Crystal record: BaFeO6I (P312)

The starting structure is a calculated one, made by putting other elements into a structure from the Materials Project or the Crystallography Open Database and relaxing it with the learned potential PET-OMat.

Method
The geometry is from r2SCAN (our DFT code, 500 eV cutoff) under symmetry constraints. Values from the hybrid HSE06 (our DFT code) and PBEsol (our DFT code) follow a separate relaxation.

Computing times, on virtual CPUs of a shared AMD EPYC server
Method | k-points | One run
r2SCAN (our DFT code) | 6×6×5 | 82 s on 1 CPU
r2SCAN (VASP) | 6×6×5 | not given
PBEsol (our DFT code) | 6×6×5 | 55 s on 1 CPU
TASK (VASP) | 6×6×5 | not given
r2SCAN+rVV10 (our DFT code) | 6×6×5 | 49 s on 1 CPU
HSE06 (our DFT code) | 6×6×5 | 69 s on 6 CPUs
HSE12s (our DFT code) | 3×3×3 | 77 s on 1 CPU
PBEsol+DMFT (w2dynamics) | 8×8×6 | not given
One run is the wall time to compute the 9-atom cell from scratch, at fixed geometry with those k-points, plus any analysis of its bands, orbitals and charges, which differs between methods. DMFT's k-points and times are for primitive cells, which can have fewer atoms, and one run covers its bands and all the iterations of its loop.

Spin-orbit coupling is left out of the properties listed below, though the crystal holds I. The formation energy's elemental references include the I2 molecule. Bulk BaFeO6I was computed with parallel spins. At its relaxed geometry under PBEsol, the lower of two antiparallel starts ends about 25 meV per magnetic atom lower, so the moment, gap and stability given are not the ground state's.

Structure
The crystal is trigonal (P312). Its primitive cell in POSCAR format:
BaFeO6I
1.0
5.2377 0 0
-2.6188 4.536 0
0 0 5.7506
O Fe I Ba
6 1 1 1
Direct
0.3944 0.0199 0.6885
0.9801 0.3745 0.6885
0.6255 0.6056 0.6885
0.9801 0.6056 0.3115
0.6255 0.0199 0.3115
0.3944 0.3745 0.3115
0.3333 0.6667 0.5
0.6667 0.3333 0.5
0 0 0

Properties
Property | Method and value
Band gap (eV) | r2SCAN gives 1.20, HSE06 gives 3.07, PBEsol gives 0.05
Formation energy (eV/atom) | r2SCAN gives −1.504, HSE06 gives −1.428, PBEsol gives −1.361
Spin moment per atom (μB) | r2SCAN gives 0.56, HSE06 gives 0.56, PBEsol gives 0.56
Volume per atom (Å³) | r2SCAN gives 15.18, HSE06 gives 15.11, PBEsol gives 15.03

In r2SCAN the valence edge is mainly O p and Fe d; the conduction edge is mainly Fe d. Dynamical mean-field theory (PBEsol+DMFT in w2dynamics; U = 7.2 eV and J = 0.82 eV on Fe d; a static U of 3 eV on I p and 8 eV on O p) describes the paramagnet at 600 K. Such results depend on U and J, and a gap is typically 0.6 eV off. The paramagnet is an insulator, whose states are 39% Fe d just below the gap and 2% just above. It has a gap of about 2.7 eV and unscreened d moments of up to 4.7 μB.

Stability
At 0 K, PBEsol finds no imaginary vibration at the zone centre.